Relaxed structures: Ir3Pt

A uniaxial stress strained Ir3Pt along [100]. Positive strain is tensile. Indices refer to the conventional cell of the ordered crystal (Cmmm). On the cubic axes of the simpler crystal in which Ir and Pt aren't told apart, [100] is of the type <110>. The atoms and the rest of the lattice relaxed, so that the only stress is the imposed one.

Ir3Pt (Cmmm), +0.8% uniaxial strain along [100], relaxed in PBE (VASP):
{"group": "Cmmm", "cell": {"a": 5.541, "b": 7.759, "c": 2.76}, "sites": [["Ir", "2d", 0, 0, 0.5], ["Ir", "4e", 0.25, 0.25, 0], ["Pt", "2c", 0, 0.5, 0.5]]}

Ir3Pt (Cmmm), +1.6% uniaxial strain along [100], relaxed in PBE (VASP):
{"group": "Cmmm", "cell": {"a": 5.585, "b": 7.736, "c": 2.757}, "sites": [["Ir", "2d", 0, 0, 0.5], ["Ir", "4e", 0.25, 0.25, 0], ["Pt", "2c", 0, 0.5, 0.5]]}

Ir3Pt (Cmmm), +2.4% uniaxial strain along [100], relaxed in PBE (VASP):
{"group": "Cmmm", "cell": {"a": 5.629, "b": 7.712, "c": 2.753}, "sites": [["Ir", "2d", 0, 0, 0.5], ["Ir", "4e", 0.25, 0.25, 0], ["Pt", "2c", 0, 0.5, 0.5]]}

Ir3Pt (Cmmm), +2.4% uniaxial strain along [100], other dimensions held, relaxed in PBE (VASP):
{"group": "Cmmm", "cell": {"a": 5.629, "b": 7.781, "c": 2.764}, "sites": [["Ir", "2d", 0, 0, 0.5], ["Ir", "4e", 0.25, 0.25, 0], ["Pt", "2c", 0, 0.5, 0.5]]}
